Relaxed structures: Pb3Sn3SeS5

Biaxial strain was applied to Pb3Sn3SeS5 in the (100) plane. Positive strain is tensile. Indices refer to the conventional cell of the ordered crystal (Cm). The atoms and the rest of the lattice relaxed, so that the only stress is the imposed one.

Pb3Sn3SeS5 (Cm), relaxed in HSE06 (our DFT code):
{"group": "Cm", "cell": {"a": 7.062, "b": 12.234, "c": 7.982, "beta": 107.13}, "sites": [["Pb", "2a", 0.1625, 0.5, 0.9861], ["Pb", "4b", 0.1621, 0.167, 0.9876], ["S", "2a", 0.2637, 0, 0.7921], ["S", "4b", 0.2636, 0.3331, 0.7906], ["S", "4b", 0.4414, 0.3333, 0.3238], ["Se", "2a", 0.4366, 0, 0.3092], ["Sn", "2a", 0.3443, 0.5, 0.5075], ["Sn", "4b", 0.332, 0.171, 0.508]]}

Pb3Sn3SeS5 (Cm), relaxed in PBEsol (our DFT code):
{"group": "Cm", "cell": {"a": 7.001, "b": 12.122, "c": 7.623, "beta": 107.85}, "sites": [["Pb", "2a", 0.1642, 0.5, 0.0001], ["Pb", "4b", 0.1674, 0.1679, 0.9987], ["S", "2a", 0.0735, 0, 0.2199], ["S", "4b", 0.0747, 0.3333, 0.223], ["S", "4b", 0.3964, 0.1667, 0.6885], ["Se", "2a", 0.3998, 0.5, 0.7003], ["Sn", "2a", 0.4841, 0, 0.4817], ["Sn", "4b", 0.4982, 0.3289, 0.4813]]}

Pb3Sn3SeS5 (Cm), relaxed in r2SCAN (our DFT code):
{"group": "Cm", "cell": {"a": 7.055, "b": 12.221, "c": 8.007, "beta": 107.06}, "sites": [["Pb", "2a", 0.1704, 0.5, 0.0135], ["Pb", "4b", 0.1714, 0.1672, 0.0121], ["S", "2a", 0.0697, 0, 0.208], ["S", "4b", 0.0701, 0.3331, 0.2102], ["S", "4b", 0.392, 0.1668, 0.6763], ["Se", "2a", 0.3963, 0.5, 0.6898], ["Sn", "2a", 0.4889, 0, 0.4924], ["Sn", "4b", 0.0013, 0.1711, 0.492]]}

Pb3Sn3SeS5 (Cm), relaxed in LDA (CP2K):
{"group": "Cm", "cell": {"a": 6.897, "b": 11.945, "c": 7.627, "beta": 107.55}, "sites": [["Pb", "2a", 0.1659, 0.5, 0.0047], ["Pb", "4b", 0.1691, 0.1678, 0.0035], ["S", "2a", 0.0723, 0, 0.2165], ["S", "4b", 0.0735, 0.3333, 0.2197], ["S", "4b", 0.395, 0.1668, 0.6847], ["Se", "2a", 0.3987, 0.5, 0.6968], ["Sn", "2a", 0.486, 0, 0.484], ["Sn", "4b", 0.4984, 0.3292, 0.4836]]}

Pb3Sn3SeS5 (Cm), -1.5% biaxial strain in the (100) plane, relaxed in HSE06 (our DFT code):
{"group": "Cm", "cell": {"a": 7.138, "b": 12.052, "c": 7.864, "beta": 107.42}, "sites": [["Pb", "2a", 0.1728, 0.5, 0.0114], ["Pb", "4b", 0.1734, 0.1671, 0.0091], ["S", "2a", 0.0725, 0, 0.2109], ["S", "4b", 0.0724, 0.333, 0.2122], ["S", "4b", 0.3898, 0.1666, 0.679], ["Se", "2a", 0.3943, 0.5, 0.6931], ["Sn", "2a", 0.486, 0, 0.4902], ["Sn", "4b", 0.4991, 0.329, 0.4896]]}

Pb3Sn3SeS5 (Cm), -1.5% biaxial strain in the (100) plane, relaxed in PBEsol (our DFT code):
{"group": "Cm", "cell": {"a": 7.081, "b": 11.941, "c": 7.508, "beta": 107.98}, "sites": [["Pb", "2a", 0.1683, 0.5, 0.0034], ["Pb", "4b", 0.1637, 0.1682, 0.0052], ["S", "2a", 0.2573, 0, 0.7768], ["S", "4b", 0.256, 0.3333, 0.7737], ["S", "4b", 0.4392, 0.3334, 0.3078], ["Se", "2a", 0.4365, 0, 0.2972], ["Sn", "2a", 0.3515, 0.5, 0.5209], ["Sn", "4b", 0.3368, 0.1707, 0.5215]]}

Pb3Sn3SeS5 (Cm), -1.5% biaxial strain in the (100) plane, relaxed in r2SCAN (our DFT code):
{"group": "Cm", "cell": {"a": 7.134, "b": 12.038, "c": 7.888, "beta": 107.37}, "sites": [["Pb", "2a", 0.1728, 0.5, 0.0111], ["Pb", "4b", 0.1739, 0.1672, 0.0089], ["S", "2a", 0.073, 0, 0.2114], ["S", "4b", 0.073, 0.333, 0.2131], ["S", "4b", 0.3894, 0.1666, 0.6788], ["Se", "2a", 0.3937, 0.5, 0.6921], ["Sn", "2a", 0.4856, 0, 0.49], ["Sn", "4b", 0.4987, 0.329, 0.4894]]}

Pb3Sn3SeS5 (Cm), -1.5% biaxial strain in the (100) plane, relaxed in LDA (CP2K):
{"group": "Cm", "cell": {"a": 6.976, "b": 11.764, "c": 7.515, "beta": 107.68}, "sites": [["Pb", "2a", 0.1678, 0.5, 0.0018], ["Pb", "4b", 0.1719, 0.168, 0.0002], ["S", "2a", 0.0752, 0, 0.2197], ["S", "4b", 0.0762, 0.3333, 0.2223], ["S", "4b", 0.392, 0.1665, 0.6875], ["Se", "2a", 0.3956, 0.5, 0.6992], ["Sn", "2a", 0.4833, 0, 0.4818], ["Sn", "4b", 0.4964, 0.3295, 0.4813]]}

Pb3Sn3SeS5 (Cm), -0.75% biaxial strain in the (100) plane, relaxed in HSE06 (our DFT code):
{"group": "Cm", "cell": {"a": 7.099, "b": 12.143, "c": 7.924, "beta": 107.27}, "sites": [["Pb", "2a", 0.1719, 0.5, 0.0127], ["Pb", "4b", 0.1724, 0.167, 0.0108], ["S", "2a", 0.0711, 0, 0.2093], ["S", "4b", 0.0711, 0.333, 0.2107], ["S", "4b", 0.3908, 0.1666, 0.6775], ["Se", "2a", 0.3955, 0.5, 0.6919], ["Sn", "2a", 0.4876, 0, 0.4914], ["Sn", "4b", 0.0002, 0.171, 0.4908]]}

Pb3Sn3SeS5 (Cm), -0.75% biaxial strain in the (100) plane, relaxed in PBEsol (our DFT code):
{"group": "Cm", "cell": {"a": 7.039, "b": 12.032, "c": 7.565, "beta": 107.9}, "sites": [["Pb", "2a", 0.1683, 0.5, 0.0016], ["Pb", "4b", 0.1644, 0.168, 0.0033], ["S", "2a", 0.2584, 0, 0.7785], ["S", "4b", 0.2571, 0.3332, 0.7754], ["S", "4b", 0.4384, 0.3333, 0.3097], ["Se", "2a", 0.4353, 0, 0.2985], ["Sn", "2a", 0.3507, 0.5, 0.5196], ["Sn", "4b", 0.3363, 0.1709, 0.5201]]}

Pb3Sn3SeS5 (Cm), -0.75% biaxial strain in the (100) plane, relaxed in r2SCAN (our DFT code):
{"group": "Cm", "cell": {"a": 7.096, "b": 12.13, "c": 7.949, "beta": 107.26}, "sites": [["Pb", "2a", 0.1714, 0.5, 0.0123], ["Pb", "4b", 0.1724, 0.1672, 0.0106], ["S", "2a", 0.0713, 0, 0.2098], ["S", "4b", 0.0714, 0.333, 0.2117], ["S", "4b", 0.3909, 0.1666, 0.6775], ["Se", "2a", 0.3952, 0.5, 0.6909], ["Sn", "2a", 0.4873, 0, 0.4912], ["Sn", "4b", 0.0001, 0.1711, 0.4906]]}

Pb3Sn3SeS5 (Cm), -0.75% biaxial strain in the (100) plane, relaxed in LDA (CP2K):
{"group": "Cm", "cell": {"a": 6.936, "b": 11.853, "c": 7.573, "beta": 107.6}, "sites": [["Pb", "2a", 0.1664, 0.5, 0.9968], ["Pb", "4b", 0.1627, 0.1679, 0.9981], ["S", "2a", 0.2595, 0, 0.7818], ["S", "4b", 0.2585, 0.3333, 0.7791], ["S", "4b", 0.44, 0.3334, 0.3139], ["Se", "2a", 0.4362, 0, 0.302], ["Sn", "2a", 0.3487, 0.5, 0.5172], ["Sn", "4b", 0.3359, 0.1706, 0.5175]]}

Pb3Sn3SeS5 (Cm), +0.75% biaxial strain in the (100) plane, relaxed in HSE06 (our DFT code):
{"group": "Cm", "cell": {"a": 7.025, "b": 12.327, "c": 8.044, "beta": 107.04}, "sites": [["Pb", "2a", 0.1694, 0.5, 0.015], ["Pb", "4b", 0.1697, 0.1669, 0.014], ["S", "2a", 0.0681, 0, 0.2063], ["S", "4b", 0.0683, 0.3333, 0.2079], ["S", "4b", 0.3935, 0.1668, 0.675], ["Se", "2a", 0.3984, 0.5, 0.6897], ["Sn", "2a", 0.4907, 0, 0.4936], ["Sn", "4b", 0.0027, 0.1711, 0.4933]]}

Pb3Sn3SeS5 (Cm), +0.75% biaxial strain in the (100) plane, relaxed in PBEsol (our DFT code):
{"group": "Cm", "cell": {"a": 6.963, "b": 12.213, "c": 7.679, "beta": 107.82}, "sites": [["Pb", "2a", 0.1699, 0.5, 0.9983], ["Pb", "4b", 0.1672, 0.1677, 0.9993], ["S", "2a", 0.2612, 0, 0.7817], ["S", "4b", 0.26, 0.3333, 0.7786], ["S", "4b", 0.4356, 0.3332, 0.3133], ["Se", "2a", 0.432, 0, 0.301], ["Sn", "2a", 0.3479, 0.5, 0.5171], ["Sn", "4b", 0.3343, 0.1713, 0.5172]]}

Pb3Sn3SeS5 (Cm), +0.75% biaxial strain in the (100) plane, relaxed in r2SCAN (our DFT code):
{"group": "Cm", "cell": {"a": 7.017, "b": 12.313, "c": 8.07, "beta": 106.97}, "sites": [["Pb", "2a", 0.1648, 0.5, 0.9856], ["Pb", "4b", 0.1638, 0.1672, 0.9864], ["S", "2a", 0.2653, 0, 0.7938], ["S", "4b", 0.2648, 0.3332, 0.7912], ["S", "4b", 0.4394, 0.3331, 0.3247], ["Se", "2a", 0.4352, 0, 0.3113], ["Sn", "2a", 0.3427, 0.5, 0.5064], ["Sn", "4b", 0.3306, 0.1711, 0.5067]]}

Pb3Sn3SeS5 (Cm), +0.75% biaxial strain in the (100) plane, relaxed in LDA (CP2K):
{"group": "Cm", "cell": {"a": 6.861, "b": 12.033, "c": 7.687, "beta": 107.58}, "sites": [["Pb", "2a", 0.1692, 0.5, 0.9941], ["Pb", "4b", 0.1661, 0.1678, 0.9946], ["S", "2a", 0.2626, 0, 0.7848], ["S", "4b", 0.2612, 0.3335, 0.7818], ["S", "4b", 0.4364, 0.3332, 0.3167], ["Se", "2a", 0.4324, 0, 0.3045], ["Sn", "2a", 0.3459, 0.5, 0.5151], ["Sn", "4b", 0.3337, 0.1707, 0.5151]]}

Pb3Sn3SeS5 (Cm), +1.5% biaxial strain in the (100) plane, relaxed in HSE06 (our DFT code):
{"group": "Cm", "cell": {"a": 6.99, "b": 12.419, "c": 8.105, "beta": 107.03}, "sites": [["Pb", "2a", 0.1672, 0.5, 0.016], ["Pb", "4b", 0.1676, 0.1669, 0.0155], ["S", "2a", 0.0665, 0, 0.205], ["S", "4b", 0.0667, 0.3335, 0.2065], ["S", "4b", 0.3955, 0.1669, 0.6738], ["Se", "2a", 0.4007, 0.5, 0.6886], ["Sn", "2a", 0.4924, 0, 0.4945], ["Sn", "4b", 0.0042, 0.171, 0.4946]]}

Pb3Sn3SeS5 (Cm), +1.5% biaxial strain in the (100) plane, relaxed in PBEsol (our DFT code):
{"group": "Cm", "cell": {"a": 6.929, "b": 12.304, "c": 7.736, "beta": 107.85}, "sites": [["Pb", "2a", 0.1713, 0.5, 0.9968], ["Pb", "4b", 0.169, 0.1676, 0.9973], ["S", "2a", 0.2626, 0, 0.7833], ["S", "4b", 0.2615, 0.3335, 0.7802], ["S", "4b", 0.4337, 0.3331, 0.315], ["Se", "2a", 0.4298, 0, 0.3023], ["Sn", "2a", 0.3464, 0.5, 0.516], ["Sn", "4b", 0.3331, 0.1714, 0.5157]]}

Pb3Sn3SeS5 (Cm), +1.5% biaxial strain in the (100) plane, relaxed in r2SCAN (our DFT code):
{"group": "Cm", "cell": {"a": 6.979, "b": 12.405, "c": 8.13, "beta": 106.89}, "sites": [["Pb", "2a", 0.1668, 0.5, 0.9844], ["Pb", "4b", 0.1658, 0.1672, 0.9851], ["S", "2a", 0.2672, 0, 0.7953], ["S", "4b", 0.2664, 0.3334, 0.7927], ["S", "4b", 0.4375, 0.333, 0.3257], ["Se", "2a", 0.4331, 0, 0.3124], ["Sn", "2a", 0.3409, 0.5, 0.5052], ["Sn", "4b", 0.3289, 0.1712, 0.5054]]}

Pb3Sn3SeS5 (Cm), +1.5% biaxial strain in the (100) plane, relaxed in LDA (CP2K):
{"group": "Cm", "cell": {"a": 6.827, "b": 12.122, "c": 7.744, "beta": 107.69}, "sites": [["Pb", "2a", 0.1713, 0.5, 0.9929], ["Pb", "4b", 0.1687, 0.1678, 0.9931], ["S", "2a", 0.2644, 0, 0.7863], ["S", "4b", 0.2629, 0.3336, 0.783], ["S", "4b", 0.4339, 0.3331, 0.318], ["Se", "2a", 0.4299, 0, 0.3057], ["Sn", "2a", 0.3441, 0.5, 0.5139], ["Sn", "4b", 0.3322, 0.1709, 0.5141]]}

Pb3Sn3SeS5 (Cm), +1.5% biaxial strain in the (100) plane, other dimensions held, relaxed in HSE06 (our DFT code):
{"group": "Cm", "cell": {"a": 7.073, "b": 12.419, "c": 8.104, "beta": 107.39}, "sites": [["Pb", "2a", 0.1647, 0.5, 0.983], ["Pb", "4b", 0.165, 0.1667, 0.9838], ["S", "2a", 0.266, 0, 0.7945], ["S", "4b", 0.2664, 0.3335, 0.7941], ["S", "4b", 0.4389, 0.3332, 0.3271], ["Se", "2a", 0.4334, 0, 0.312], ["Sn", "2a", 0.3416, 0.5, 0.5052], ["Sn", "4b", 0.3295, 0.171, 0.5052]]}

Pb3Sn3SeS5 (Cm), +1.5% biaxial strain in the (100) plane, other dimensions held, relaxed in PBEsol (our DFT code):
{"group": "Cm", "cell": {"a": 7.01, "b": 12.304, "c": 7.736, "beta": 108.08}, "sites": [["Pb", "2a", 0.1692, 0.5, 0.9956], ["Pb", "4b", 0.1677, 0.1674, 0.9964], ["S", "2a", 0.2618, 0, 0.7836], ["S", "4b", 0.2613, 0.3334, 0.7811], ["S", "4b", 0.4354, 0.3332, 0.316], ["Se", "2a", 0.4316, 0, 0.3031], ["Sn", "2a", 0.3469, 0.5, 0.5154], ["Sn", "4b", 0.3334, 0.1715, 0.5152]]}

Pb3Sn3SeS5 (Cm), +1.5% biaxial strain in the (100) plane, other dimensions held, relaxed in r2SCAN (our DFT code):
{"group": "Cm", "cell": {"a": 7.066, "b": 12.405, "c": 8.129, "beta": 107.32}, "sites": [["Pb", "2a", 0.1656, 0.5, 0.9839], ["Pb", "4b", 0.165, 0.167, 0.9843], ["S", "2a", 0.2662, 0, 0.7947], ["S", "4b", 0.2662, 0.3334, 0.7933], ["S", "4b", 0.4385, 0.3332, 0.3265], ["Se", "2a", 0.4338, 0, 0.3128], ["Sn", "2a", 0.3417, 0.5, 0.5051], ["Sn", "4b", 0.3291, 0.1711, 0.5051]]}

Pb3Sn3SeS5 (Cm), +1.5% biaxial strain in the (100) plane, other dimensions held, relaxed in LDA (CP2K):
{"group": "Cm", "cell": {"a": 6.906, "b": 12.122, "c": 7.744, "beta": 107.81}, "sites": [["Pb", "2a", 0.1688, 0.5, 0.9918], ["Pb", "4b", 0.1667, 0.1675, 0.9923], ["S", "2a", 0.2631, 0, 0.786], ["S", "4b", 0.2623, 0.3335, 0.7839], ["S", "4b", 0.4362, 0.3332, 0.3189], ["Se", "2a", 0.4318, 0, 0.3061], ["Sn", "2a", 0.3452, 0.5, 0.5135], ["Sn", "4b", 0.3328, 0.1709, 0.5136]]}
